CdCoSe2 (R3m)

This crystal was modelled from CdCoTe2 (R3m; itself made from CdMnTe2 by substitution) by replacing Te by Se.

How was it computed?
PBEsol: plane-wave DFT (GPAW), gave the structure
PET-OMat-S: machine-learned potential, relaxed for itself
r2SCAN: meta-GGA DFT (VASP), at the PBEsol geometry
optB88-vdW: plane-wave DFT (VASP), relaxed for itself

Computing times, on virtual CPUs of a shared server
Method | k-points | One run
PBEsol (GPAW) | 10×10×10 | 2.7 min on 8 CPUs
optB88-vdW (VASP) | 10×10×10 | not given
r2SCAN (VASP) | 10×10×10 | not given
PET-OMat-S | n/a | under 1 s on 1 CPU
One run is the wall time to compute the 4-atom cell from scratch, at fixed geometry with those k-points, plus any analysis of its bands, orbitals and charges, which differs between methods.

The density of states is a broadened average over interpolated bands, and can be 20% or more from the value at the Fermi level itself. The Fermi velocity is from interpolated bands, which at times puts it 10 to 20% too low. The spins were started parallel, and another order may lie lower.

Where are the atoms?
The crystal is trigonal (R3m). Its primitive cell in POSCAR format:
CdCoSe2
1.0
-3.9652 0 0
1.9826 -3.434 0
1.9826 1.1447 6.6942
Co Cd Se
1 1 2
Direct
0.0062 0.5031 0.5093
0.989 0.9945 0.9835
0.7295 0.8647 0.5942
0.7753 0.3877 0.163

What does the calculation predict?
Formation energy (eV/atom): PBEsol gives −0.156, PET-OMat-S gives −0.237, optB88-vdW gives −0.207
Spin moment per atom (μB): PBEsol gives 0.50, r2SCAN gives 0.74, optB88-vdW gives 0.57
Volume per atom (Å³): PBEsol gives 22.79, PET-OMat-S gives 25.32, optB88-vdW gives 24.44
Bulk modulus (GPa): PET-OMat-S gives 50
Density of states at E_F (states/eV per atom): PBEsol gives 0.67, r2SCAN gives 0.20, optB88-vdW gives 0.65
Mean Fermi velocity (10⁵ m/s): PBEsol gives 2.7, r2SCAN gives 1.9, optB88-vdW gives 2.3

It has no band gap in PBEsol, and the states at the Fermi level are mainly Co d.

What is known of its stability?
At 0 K, PET-OMat-S finds no imaginary vibration in a supercell of 16 atoms.